Relaxed structures: GaSe

In GaSe, one Se atom in 16 (site 1 of 2) was replaced by Be, B or C. All runs used one cell of 32 atoms, in which the atoms and the lattice relaxed.

GaSe (P-6m2), relaxed in BEEF-vdW (VASP):
{"group": "P-6m2", "cell": {"a": 3.851, "c": 17.155}, "sites": [["Ga", "2g", 0, 0, 0.0725], ["Ga", "2h", "1/3", "2/3", 0.4274], ["Se", "2g", 0, 0, 0.3591], ["Se", "2i", "2/3", "1/3", 0.1409]]}

Be substituting for Se (site 1 of 2) in GaSe (P-6m2), 1 in 16, relaxed in r2SCAN+D3(BJ) (our DFT code):
{"group": "P3m1", "cell": {"a": 7.507, "c": 15.906}, "sites": [["Be", "1a", 0, 0, 0.372], ["Ga", "1a", 0, 0, 0.0763], ["Ga", "1a", 0, 0, 0.9239], ["Ga", "1c", "2/3", "1/3", 0.4209], ["Ga", "1c", "2/3", "1/3", 0.5741], ["Ga", "3d", 0.1677, 0.3354, 0.4194], ["Ga", "3d", 0.1685, 0.337, 0.5732], ["Ga", "3d", 0.5005, 0.0009, 0.0786], ["Ga", "3d", 0.5007, 0.0014, 0.9257], ["Se", "1a", 0, 0, 0.6441], ["Se", "1b", "1/3", "2/3", 0.1499], ["Se", "1b", "1/3", "2/3", 0.8543], ["Se", "3d", 0.3305, 0.1652, 0.1511], ["Se", "3d", 0.3342, 0.1671, 0.8525], ["Se", "3d", 0.5004, 0.0007, 0.347], ["Se", "3d", 0.5006, 0.0011, 0.6472]]}

Be substituting for Se (site 1 of 2) in GaSe (P-6m2), 1 in 16, relaxed in rVV10 (our DFT code):
{"group": "P3m1", "cell": {"a": 7.705, "c": 15.791}, "sites": [["Be", "1a", 0, 0, 0.3686], ["Ga", "1a", 0, 0, 0.0776], ["Ga", "1a", 0, 0, 0.921], ["Ga", "1c", "2/3", "1/3", 0.4203], ["Ga", "1c", "2/3", "1/3", 0.5777], ["Ga", "3d", 0.1635, 0.3271, 0.4167], ["Ga", "3d", 0.1678, 0.3356, 0.5752], ["Ga", "3d", 0.5002, 0.0004, 0.08], ["Ga", "3d", 0.5004, 0.0009, 0.9229], ["Se", "1a", 0, 0, 0.6495], ["Se", "1b", "1/3", "2/3", 0.1536], ["Se", "1b", "1/3", "2/3", 0.8494], ["Se", "3d", 0.3307, 0.1653, 0.1543], ["Se", "3d", 0.3342, 0.1671, 0.848], ["Se", "3d", 0.5002, 0.0003, 0.3455], ["Se", "3d", 0.5003, 0.0006, 0.6515]]}

Be substituting for Se (site 1 of 2) in GaSe (P-6m2), 1 in 16, relaxed in BEEF-vdW (VASP):
{"group": "P3m1", "cell": {"a": 7.701, "c": 17.046}, "sites": [["Be", "1a", 0, 0, 0.3902], ["Ga", "1a", 0, 0, 0.0727], ["Ga", "1a", 0, 0, 0.9269], ["Ga", "1c", "2/3", "1/3", 0.4244], ["Ga", "1c", "2/3", "1/3", 0.5713], ["Ga", "3d", 0.1695, 0.3391, 0.4233], ["Ga", "3d", 0.1696, 0.3392, 0.5712], ["Ga", "3d", 0.5002, 0.0004, 0.0736], ["Ga", "3d", 0.5004, 0.0008, 0.9276], ["Se", "1a", 0, 0, 0.637], ["Se", "1b", "1/3", "2/3", 0.1418], ["Se", "1b", "1/3", "2/3", 0.8595], ["Se", "3d", 0.3321, 0.1661, 0.1424], ["Se", "3d", 0.3336, 0.1668, 0.8586], ["Se", "3d", 0.5002, 0.0005, 0.3539], ["Se", "3d", 0.5013, 0.0027, 0.6416]]}

Be substituting for Se (site 1 of 2) in GaSe (P-6m2), 1 in 16, relaxed in r2SCAN+rVV10 (our DFT code):
{"group": "P3m1", "cell": {"a": 7.509, "c": 15.887}, "sites": [["Be", "1a", 0, 0, 0.3693], ["Ga", "1a", 0, 0, 0.0764], ["Ga", "1a", 0, 0, 0.9238], ["Ga", "1c", "2/3", "1/3", 0.4208], ["Ga", "1c", "2/3", "1/3", 0.5742], ["Ga", "3d", 0.1673, 0.3345, 0.4193], ["Ga", "3d", 0.1683, 0.3366, 0.5733], ["Ga", "3d", 0.5005, 0.001, 0.079], ["Ga", "3d", 0.5008, 0.0015, 0.9258], ["Se", "1a", 0, 0, 0.6447], ["Se", "1b", "1/3", "2/3", 0.1505], ["Se", "1b", "1/3", "2/3", 0.8542], ["Se", "3d", 0.3302, 0.1651, 0.1517], ["Se", "3d", 0.3343, 0.1672, 0.8522], ["Se", "3d", 0.5004, 0.0007, 0.3467], ["Se", "3d", 0.5005, 0.0009, 0.6475]]}

B substituting for Se (site 1 of 2) in GaSe (P-6m2), 1 in 16, spin-polarized, relaxed in r2SCAN+D3(BJ) (our DFT code):
{"group": "P3m1", "cell": {"a": 7.538, "c": 15.595}, "sites": [["B", "1a", 0, 0, 0.3878], ["Ga", "1a", 0, 0, 0.0787], ["Ga", "1a", 0, 0, 0.9227], ["Ga", "1c", "2/3", "1/3", 0.419], ["Ga", "1c", "2/3", "1/3", 0.5746], ["Ga", "3d", 0.1532, 0.3064, 0.4119], ["Ga", "3d", 0.1653, 0.3306, 0.5714], ["Ga", "3d", 0.5001, 0.0002, 0.9241], ["Ga", "3d", 0.5001, 0.0003, 0.0801], ["Se", "1a", 0, 0, 0.6489], ["Se", "1b", "1/3", "2/3", 0.1528], ["Se", "1b", "1/3", "2/3", 0.8508], ["Se", "3d", 0.0017, 0.5009, 0.6453], ["Se", "3d", 0.0028, 0.5014, 0.3519], ["Se", "3d", 0.332, 0.166, 0.1531], ["Se", "3d", 0.3342, 0.1671, 0.8503]]}

B substituting for Se (site 1 of 2) in GaSe (P-6m2), 1 in 16, spin-polarized, relaxed in rVV10 (our DFT code):
{"group": "P3m1", "cell": {"a": 7.711, "c": 15.605}, "sites": [["B", "1a", 0, 0, 0.385], ["Ga", "1a", 0, 0, 0.08], ["Ga", "1a", 0, 0, 0.9209], ["Ga", "1c", "2/3", "1/3", 0.4184], ["Ga", "1c", "2/3", "1/3", 0.5773], ["Ga", "3d", 0.1518, 0.3035, 0.4099], ["Ga", "3d", 0.1653, 0.3305, 0.573], ["Ga", "3d", 0.5002, 0.0003, 0.9222], ["Ga", "3d", 0.5002, 0.0003, 0.0812], ["Se", "1a", 0, 0, 0.6529], ["Se", "1b", "1/3", "2/3", 0.1556], ["Se", "1b", "1/3", "2/3", 0.8474], ["Se", "3d", 0.0018, 0.5009, 0.6492], ["Se", "3d", 0.0025, 0.5012, 0.3492], ["Se", "3d", 0.332, 0.166, 0.156], ["Se", "3d", 0.3341, 0.167, 0.8468]]}

B substituting for Se (site 1 of 2) in GaSe (P-6m2), 1 in 16, spin-polarized, relaxed in BEEF-vdW (VASP):
{"group": "P3m1", "cell": {"a": 7.715, "c": 16.744}, "sites": [["B", "1a", 0, 0, 0.3931], ["Ga", "1a", 0, 0, 0.0762], ["Ga", "1a", 0, 0, 0.9275], ["Ga", "1c", "2/3", "1/3", 0.4225], ["Ga", "1c", "2/3", "1/3", 0.5706], ["Ga", "3d", 0.1528, 0.3056, 0.4145], ["Ga", "3d", 0.1642, 0.3284, 0.5682], ["Ga", "3d", 0.5001, 0.0002, 0.0768], ["Ga", "3d", 0.5002, 0.0003, 0.928], ["Se", "1a", 0, 0, 0.6435], ["Se", "1b", "1/3", "2/3", 0.1461], ["Se", "1b", "1/3", "2/3", 0.8584], ["Se", "3d", 0.0017, 0.5008, 0.6377], ["Se", "3d", 0.0023, 0.5011, 0.3576], ["Se", "3d", 0.3324, 0.1662, 0.1464], ["Se", "3d", 0.3338, 0.1669, 0.8581]]}

B substituting for Se (site 1 of 2) in GaSe (P-6m2), 1 in 16, spin-polarized, relaxed in r2SCAN+rVV10 (our DFT code):
{"group": "P3m1", "cell": {"a": 7.54, "c": 15.583}, "sites": [["B", "1a", 0, 0, 0.3877], ["Ga", "1a", 0, 0, 0.0787], ["Ga", "1a", 0, 0, 0.9225], ["Ga", "1c", "2/3", "1/3", 0.4189], ["Ga", "1c", "2/3", "1/3", 0.5748], ["Ga", "3d", 0.1532, 0.3065, 0.4119], ["Ga", "3d", 0.1653, 0.3307, 0.5716], ["Ga", "3d", 0.5001, 0.0002, 0.9239], ["Ga", "3d", 0.5001, 0.0003, 0.0801], ["Se", "1a", 0, 0, 0.6493], ["Se", "1b", "1/3", "2/3", 0.1531], ["Se", "1b", "1/3", "2/3", 0.8504], ["Se", "3d", 0.0017, 0.5009, 0.6458], ["Se", "3d", 0.0028, 0.5014, 0.3517], ["Se", "3d", 0.332, 0.166, 0.1534], ["Se", "3d", 0.3342, 0.1671, 0.8499]]}

C substituting for Se (site 1 of 2) in GaSe (P-6m2), 1 in 16, relaxed in r2SCAN+D3(BJ) (our DFT code) (doubtful):
{"group": "P3m1", "cell": {"a": 7.474, "c": 15.667}, "sites": [["C", "1a", 0, 0, 0.3858], ["Ga", "1a", 0, 0, 0.0788], ["Ga", "1a", 0, 0, 0.9237], ["Ga", "1c", "2/3", "1/3", 0.4186], ["Ga", "1c", "2/3", "1/3", 0.573], ["Ga", "3d", 0.1479, 0.2957, 0.4133], ["Ga", "3d", 0.1643, 0.3285, 0.5712], ["Ga", "3d", 0.5006, 0.0013, 0.9249], ["Ga", "3d", 0.5008, 0.0015, 0.08], ["Se", "1a", 0, 0, 0.6494], ["Se", "1b", "1/3", "2/3", 0.1522], ["Se", "1b", "1/3", "2/3", 0.8518], ["Se", "3d", 0.0019, 0.501, 0.6447], ["Se", "3d", 0.0024, 0.5012, 0.3504], ["Se", "3d", 0.3315, 0.1657, 0.154], ["Se", "3d", 0.334, 0.167, 0.8502]]}

C substituting for Se (site 1 of 2) in GaSe (P-6m2), 1 in 16, relaxed in rVV10 (our DFT code):
{"group": "P3m1", "cell": {"a": 7.648, "c": 15.661}, "sites": [["C", "1a", 0, 0, 0.3823], ["Ga", "1a", 0, 0, 0.0804], ["Ga", "1a", 0, 0, 0.9221], ["Ga", "1c", "2/3", "1/3", 0.4176], ["Ga", "1c", "2/3", "1/3", 0.5753], ["Ga", "3d", 0.1466, 0.2931, 0.4113], ["Ga", "3d", 0.1644, 0.3289, 0.5725], ["Ga", "3d", 0.5007, 0.0014, 0.9232], ["Ga", "3d", 0.5009, 0.0018, 0.0815], ["Se", "1a", 0, 0, 0.6527], ["Se", "1b", "1/3", "2/3", 0.1551], ["Se", "1b", "1/3", "2/3", 0.8486], ["Se", "3d", 0.0019, 0.501, 0.3475], ["Se", "3d", 0.0021, 0.5011, 0.6484], ["Se", "3d", 0.3313, 0.1656, 0.1574], ["Se", "3d", 0.334, 0.167, 0.8468]]}

C substituting for Se (site 1 of 2) in GaSe (P-6m2), 1 in 16, relaxed in BEEF-vdW (VASP):
{"group": "P3m1", "cell": {"a": 7.649, "c": 16.75}, "sites": [["C", "1a", 0, 0, 0.3913], ["Ga", "1a", 0, 0, 0.0761], ["Ga", "1a", 0, 0, 0.9275], ["Ga", "1c", "2/3", "1/3", 0.4215], ["Ga", "1c", "2/3", "1/3", 0.5695], ["Ga", "3d", 0.1478, 0.2957, 0.417], ["Ga", "3d", 0.1641, 0.3282, 0.5686], ["Ga", "3d", 0.5004, 0.0008, 0.928], ["Ga", "3d", 0.5004, 0.0009, 0.0766], ["Se", "1a", 0, 0, 0.6435], ["Se", "1b", "1/3", "2/3", 0.1461], ["Se", "1b", "1/3", "2/3", 0.858], ["Se", "3d", 0.0013, 0.5006, 0.6384], ["Se", "3d", 0.0018, 0.5009, 0.3559], ["Se", "3d", 0.3323, 0.1662, 0.1472], ["Se", "3d", 0.3336, 0.1668, 0.8571]]}

C substituting for Se (site 1 of 2) in GaSe (P-6m2), 1 in 16, relaxed in r2SCAN+rVV10 (our DFT code):
{"group": "P3m1", "cell": {"a": 7.477, "c": 15.653}, "sites": [["C", "1a", 0, 0, 0.3853], ["Ga", "1a", 0, 0, 0.0789], ["Ga", "1a", 0, 0, 0.9236], ["Ga", "1c", "2/3", "1/3", 0.4185], ["Ga", "1c", "2/3", "1/3", 0.5732], ["Ga", "3d", 0.1479, 0.2958, 0.4131], ["Ga", "3d", 0.1643, 0.3286, 0.5712], ["Ga", "3d", 0.5007, 0.0013, 0.9248], ["Ga", "3d", 0.5008, 0.0016, 0.0802], ["Se", "1a", 0, 0, 0.6496], ["Se", "1b", "1/3", "2/3", 0.1526], ["Se", "1b", "1/3", "2/3", 0.8516], ["Se", "3d", 0.002, 0.501, 0.6451], ["Se", "3d", 0.0023, 0.5012, 0.35], ["Se", "3d", 0.3314, 0.1657, 0.1545], ["Se", "3d", 0.334, 0.167, 0.8499]]}
